Relaxed structures: TiMnS4

In TiMnS4, a fraction x of the Ti atoms was replaced by V. Every composition used one cell of 12 atoms with 2 of these sites, and the atoms and the lattice relaxed.

TiMnS4 (C2/m), spin-polarized, relaxed in r2SCAN+rVV10:
{"group": "C2/m", "cell": {"a": 12.802, "b": 3.377, "c": 5.812, "beta": 116.41}, "sites": [["Mn", "2a", 0, 0, 0], ["S", "4i", 0.1188, 0.5, 0.9599], ["S", "4i", 0.1213, 0, 0.445], ["Ti", "2d", 0, 0.5, 0.5]]}

TiMnS4 (C2/m), spin-polarized, relaxed in rVV10:
{"group": "C2/m", "cell": {"a": 12.76, "b": 3.397, "c": 5.836, "beta": 116.58}, "sites": [["Mn", "2a", 0, 0, 0], ["S", "4i", 0.121, 0.5, 0.9626], ["S", "4i", 0.1238, 0, 0.447], ["Ti", "2d", 0, 0.5, 0.5]]}

TiVMn2S8 (P-1), spin-polarized, relaxed in rVV10 (doubtful):
{"group": "P-1", "cell": {"a": 6.593, "b": 6.641, "c": 6.641, "alpha": 60.42, "beta": 76.21, "gamma": 60.45}, "sites": [["Mn", "1a", 0, 0, 0], ["Mn", "1g", 0, 0.5, 0.5], ["S", "2i", 0.2413, 0.7115, 0.3323], ["S", "2i", 0.245, 0.207, 0.8293], ["S", "2i", 0.2476, 0.2096, 0.3417], ["S", "2i", 0.2478, 0.7179, 0.8332], ["Ti", "1c", 0, 0.5, 0], ["V", "1b", 0, 0, 0.5]]}

VMnS4 (P-1), spin-polarized, relaxed in r2SCAN+rVV10:
{"group": "P-1", "cell": {"a": 3.299, "b": 5.848, "c": 6.483, "alpha": 116.62, "beta": 104.71, "gamma": 90.03}, "sites": [["Mn", "1a", 0, 0, 0], ["S", "2i", 0.1219, 0.7923, 0.244], ["S", "2i", 0.3788, 0.7147, 0.7575], ["V", "1e", 0.5, 0.5, 0]]}

VMnS4 (P-1), spin-polarized, relaxed in rVV10 (doubtful):
{"group": "P-1", "cell": {"a": 3.289, "b": 5.658, "c": 6.586, "alpha": 114.54, "beta": 104.44, "gamma": 90.02}, "sites": [["Mn", "1a", 0, 0, 0], ["S", "2i", 0.1234, 0.4501, 0.2471], ["S", "2i", 0.3782, 0.0419, 0.7562], ["V", "1e", 0.5, 0.5, 0]]}
